Relaxed structures: K2PtF6

Films of K2PtF6 with (10-10) faces were cut to different thicknesses. Each has the bulk's composition, and bare surfaces. The in-plane lattice was held at the bulk's, and all atoms relaxed.

The (10-10) surface of K2PtF6 (P-3m1), 5.1 Å film, relaxed in PBE (GPAW):
9
Lattice="5.8884 0 0 0 4.7804 0 0 0 16.4064" pbc="T T F"
F 2.944 1.106 6.58
K 0 1.396 6.721
F 1.47 3.766 7.375
F 4.419 3.766 7.375
Pt 2.944 0 8.203
F 1.47 1.015 9.031
F 4.419 1.015 9.031
K 0 3.385 9.685
F 2.944 3.674 9.827

The (10-10) surface of K2PtF6 (P-3m1), 10.2 Å film, relaxed in PBE (GPAW):
18
Lattice="5.8884 0 0 0 4.7804 0 0 0 21.5159" pbc="T T F"
F 2.944 0.968 6.542
K 0 1.38 6.778
F 1.47 3.643 7.367
F 4.419 3.643 7.367
Pt 2.944 4.662 8.164
F 1.512 0.938 9.013
F 4.376 0.938 9.013
F 2.944 3.593 9.828
K 0 3.47 10
K 2.944 1.31 11.516
F 0 1.188 11.688
F 1.432 3.843 12.503
F 4.456 3.843 12.503
Pt 0 0.118 13.352
F 1.474 1.138 14.149
F 4.414 1.138 14.149
K 2.944 3.4 14.738
F 0 3.813 14.974

The (10-10) surface of K2PtF6 (P-3m1), 15.3 Å film, relaxed in PBE (GPAW):
27
Lattice="5.8884 0 0 0 4.7804 0 0 0 26.6255" pbc="T T F"
F 2.944 1.052 6.538
K 0 1.437 6.757
F 1.471 3.718 7.339
F 4.417 3.718 7.339
Pt 2.944 4.731 8.151
F 1.511 0.997 9.009
F 4.378 0.997 9.009
F 2.944 3.648 9.804
K 0 3.47 9.939
K 2.944 1.341 11.572
F 0 1.069 11.665
F 1.431 3.727 12.477
F 4.457 3.727 12.477
Pt 0 0 13.313
F 1.431 1.054 14.148
F 4.457 1.054 14.148
F 0 3.711 14.961
K 2.944 3.439 15.053
K 0 1.31 16.687
F 2.944 1.132 16.822
F 1.511 3.783 17.616
F 4.378 3.783 17.616
Pt 2.944 0.049 18.475
F 1.471 1.062 19.286
F 4.417 1.062 19.286
K 0 3.344 19.868
F 2.944 3.728 20.088

The (10-10) surface of K2PtF6 (P-3m1), 20.4 Å film, relaxed in PBE (GPAW):
36
Lattice="5.8884 0 0 0 4.7804 0 0 0 31.7351" pbc="T T F"
F 2.944 1.021 6.54
K 0 1.422 6.766
F 1.47 3.693 7.361
F 4.418 3.693 7.361
Pt 2.944 4.712 8.161
F 1.512 0.985 9.011
F 4.376 0.985 9.011
F 2.944 3.642 9.821
K 0 3.473 9.949
K 2.944 1.347 11.564
F 0 1.096 11.655
F 1.431 3.759 12.485
F 4.457 3.759 12.485
Pt 0 0.04 13.312
F 1.432 1.099 14.135
F 4.457 1.099 14.135
K 2.944 3.436 15
F 0 3.763 14.964
K 0 1.344 16.735
F 2.944 1.018 16.771
F 1.513 3.681 17.6
F 4.376 3.681 17.6
Pt 2.944 4.741 18.423
F 1.513 1.022 19.25
F 4.375 1.022 19.25
F 2.944 3.684 20.08
K 0 3.434 20.171
K 2.944 1.307 21.786
F 0 1.139 21.914
F 1.432 3.796 22.724
F 4.456 3.796 22.724
Pt 0 0.068 23.574
F 1.474 1.087 24.374
F 4.414 1.087 24.374
K 2.944 3.359 24.969
F 0 3.76 25.195
